Orthorhombic ZrTi2O from first principles

This crystal was modelled from Zr3O (R-3c) by replacing 66.7% of the Zr by Ti in an ordered pattern.

Our DFT code relaxed the cell in r2SCAN, with our DFT code's soft PAW datasets, plane waves to 500 eV, Gaussian smearing of 0.1 eV. A copy was also relaxed with the hybrid HSE06 (our DFT code), PBEsol (our DFT code) and the machine-learned potential SevenNet-l3i5.

Computing times, on virtual CPUs of a shared AMD EPYC server
Method | k-points | One run
r2SCAN (our DFT code) | 8×8×8 | 67 s on 1 CPU
r2SCAN (VASP) | 8×8×8 | not given
PBEsol (our DFT code) | 8×8×8 | 42 s on 1 CPU
MS0 (VASP) | 8×8×8 | not given
r2SCAN+D3(BJ)-ATM (our DFT code) | 8×8×8 | 42 s on 1 CPU
HSE06 (our DFT code) | 7×7×7 | 42 s on 6 CPUs
SevenNet-l3i5 | n/a | under 1 s on 1 CPU
PBEsol+DMFT (w2dynamics) | 8×8×8 | not given
One run is the wall time to compute the 8-atom cell from scratch, at fixed geometry with those k-points, plus any analysis of its bands, orbitals and charges, which differs between methods. DMFT's k-points and times are for primitive cells, which can have fewer atoms, and one run covers its bands and all the iterations of its loop.

HSE06 tends to make a metal's bands too wide and its moments too large, so a GGA is often nearer to measurement. The density of states is a broadened average over interpolated bands, and can be 20% or more from the value at the Fermi level itself.

Orthorhombic, Imma (No. 74), with a = 6.081 Å, b = 8.134 Å, c = 4.823 Å
O 4a (0, 0, 0)
Ti 8g (1/4, 0.086, 1/4)
Zr 4e (0, 3/4, 0.231)

Property | r2SCAN | HSE06 | PBEsol | SevenNet-l3i5
Formation energy (eV/atom) | −1.565 | −1.505 | −1.522 | −1.362
Volume per atom (Å³) | 14.91 | 14.74 | 14.52 | 15.50
Bulk modulus (GPa) | n/a | n/a | 158 | 104
Density of states within 0.4 eV of E_F (states/eV per atom) | 0.56 | 0.36 | 0.61 | n/a
Shear modulus (GPa) | n/a | n/a | 97 | 38
Debye temperature from elasticity (K) | n/a | n/a | 554 | 353

It has no band gap in r2SCAN, and the states at the Fermi level are mainly Ti d. It has none in HSE06 either. Dynamical mean-field theory (PBEsol+DMFT in w2dynamics; U = 4.6 eV and J = 0.57 eV on Ti d; a static U of 8 eV on O p) describes the paramagnet at 600 K. Such results depend on U and J, and some true Mott insulators stay metals. The paramagnet is a Fermi liquid. It has a mass enhancement of 1.2 and no large unscreened d moment.

At 0 K, r2SCAN finds no imaginary vibration at the zone centre. Its r2SCAN energy of mixing from Zr3O and Ti3O in the R-3c structure is −35 meV/atom.